Computed properties of PbZn2Te3 (Imm2)

This crystal was derived from HgZn2Te3 (Imm2; itself made from ZnTe by substitution) by replacing Hg by Pb.

Method
We optimised the atoms and lattice with plane-wave HSE06 in our DFT code, keeping the symmetry. For comparison we relaxed it with r2SCAN (our DFT code) and the machine-learned potential PET-OMAD-S+D3(BJ).

Computing times, on virtual CPUs of a shared AMD EPYC server
Method | k-points | One run
HSE06 (our DFT code) | 4×4×4 | 69 s on 2 CPUs
r2SCAN (our DFT code) | 6×6×6 | 1.7 min on 1 CPU
GLLB-SC (GPAW) | 6×6×6 | not given
DD-r2SCANH (our DFT code) | 3×3×3 | 72 s on 1 CPU
PET-OMAD-S+D3(BJ) | n/a | under 1 s on 1 CPU
One run is the wall time to compute the 6-atom cell from scratch, at fixed geometry with those k-points, plus any analysis of its bands, orbitals and charges, which differs between methods. One run of DD-r2SCANH (our DFT code) leaves out the run for its permittivity. Semilocal runs correct the energies, forces and stresses of HSE06 (our DFT code) for a coarse k-mesh, and a single run's time leaves them out.

Spin-orbit coupling is left out of the properties listed below, though the crystal holds Pb and Te. The HSE06 k-mesh is coarse, which can put its gap about 0.05 eV off.

Properties
Property | HSE06 | r2SCAN | PET-OMAD-S+D3(BJ)
Band gap (eV) | 1.54 | 1.17 | n/a
Formation energy (eV/atom) | −0.456 | −0.429 | −0.162
Volume per atom (Å³) | 34.30 | 33.88 | 31.96
Harmonic-mean electron mass (m_e) | n/a | 0.499 | n/a
Harmonic-mean hole mass (m_e) | n/a | 0.38 | n/a
Highest TO phonon at Γ (cm⁻¹) | 173 | 176 | 195

In HSE06 the gap is indirect. OptB88-vdW in the program VASP disagrees on the harmonic-mean electron mass, giving 0.254 m_e. GAM in the program VASP disagrees on the harmonic-mean electron mass, giving 0.269 m_e.

Stability
At 0 K, HSE06 finds no imaginary vibration at the zone centre, though PBEsol in our DFT code finds it unstable against strain.

Structure
The crystal is orthorhombic (Imm2). Its primitive cell in POSCAR format:
PbZn2Te3
1.0
-4.4319 0 0
0 0 -6.5706
2.216 -7.0663 -3.2853
Zn Te Pb
2 3 1
Direct
0.1738 0.3233 0.3476
0.8262 0.671 0.6524
0.6891 0.5316 0.3783
0.3109 0.9099 0.6217
0 0.3197 0
0.5 0.9945 0

Zn has 4 Te at 2.65 to 2.72 Å.